Relaxed structures: Sn2Ge3SiN8

Biaxial strain was applied to Sn2Ge3SiN8 in the (001) plane. Positive strain is tensile. Indices refer to the conventional cell of the ordered crystal (Cm). The atoms and the rest of the lattice relaxed, so that the only stress is the imposed one.

Sn2Ge3SiN8 (Cm), +0.5% biaxial strain in the (001) plane, relaxed in PBEsol:
{"group": "Cm", "cell": {"a": 10.345, "b": 5.972, "c": 6.002, "beta": 125.03}, "sites": [["Ge", "2a", 0.4976, 0, 0.4878], ["Ge", "4b", 0.1237, 0.2483, 0.1239], ["N", "2a", 0.106, 0, 0.335], ["N", "2a", 0.1201, 0, 0.9075], ["N", "2a", 0.1245, 0.5, 0.3507], ["N", "2a", 0.1386, 0.5, 0.9004], ["N", "4b", 0.3664, 0.2657, 0.3466], ["N", "4b", 0.39, 0.2776, 0.9117], ["Si", "2a", 0.3773, 0.5, 0.124], ["Sn", "2a", 0.2514, 0, 0.7571], ["Sn", "2a", 0.3745, 0.5, 0.6233]]}

Sn2Ge3SiN8 (Cm), +1% biaxial strain in the (001) plane, relaxed in PBEsol:
{"group": "Cm", "cell": {"a": 10.396, "b": 6.001, "c": 6.004, "beta": 125.21}, "sites": [["Ge", "2a", 0.4977, 0, 0.4878], ["Ge", "4b", 0.1236, 0.2481, 0.124], ["N", "2a", 0.106, 0, 0.3353], ["N", "2a", 0.1199, 0, 0.9075], ["N", "2a", 0.1243, 0.5, 0.3502], ["N", "2a", 0.1386, 0.5, 0.9003], ["N", "4b", 0.3663, 0.2658, 0.3464], ["N", "4b", 0.3899, 0.2779, 0.9113], ["Si", "2a", 0.3774, 0.5, 0.124], ["Sn", "2a", 0.2519, 0, 0.7588], ["Sn", "2a", 0.3743, 0.5, 0.6228]]}

Sn2Ge3SiN8 (Cm), +1.5% biaxial strain in the (001) plane, relaxed in PBEsol:
{"group": "Cm", "cell": {"a": 10.394, "b": 6.031, "c": 6.005, "beta": 124.98}, "sites": [["Ge", "2a", 0.4978, 0, 0.5078], ["Ge", "4b", 0.1236, 0.2479, 0.1231], ["N", "2a", 0.1061, 0, 0.8766], ["N", "2a", 0.1197, 0, 0.332], ["N", "2a", 0.1242, 0.5, 0.8987], ["N", "2a", 0.1386, 0.5, 0.377], ["N", "4b", 0.3663, 0.2659, 0.3864], ["N", "4b", 0.3899, 0.2782, 0.8688], ["Si", "2a", 0.3776, 0.5, 0.6311], ["Sn", "2a", 0.2523, 0, 0.7442], ["Sn", "2a", 0.3742, 0.5, 0.126]]}

Sn2Ge3SiN8 (Cm), +1.5% biaxial strain in the (001) plane, other dimensions held, relaxed in PBEsol:
{"group": "Cm", "cell": {"a": 10.448, "b": 6.031, "c": 6.031, "beta": 125.24}, "sites": [["Ge", "2a", 0.4977, 0, 0.4874], ["Ge", "4b", 0.1236, 0.248, 0.1239], ["N", "2a", 0.106, 0, 0.3351], ["N", "2a", 0.1197, 0, 0.9074], ["N", "2a", 0.1245, 0.5, 0.3502], ["N", "2a", 0.1388, 0.5, 0.901], ["N", "4b", 0.3663, 0.2661, 0.3463], ["N", "4b", 0.39, 0.2782, 0.9112], ["Si", "2a", 0.3775, 0.5, 0.1239], ["Sn", "2a", 0.2519, 0, 0.7593], ["Sn", "2a", 0.3743, 0.5, 0.6228]]}
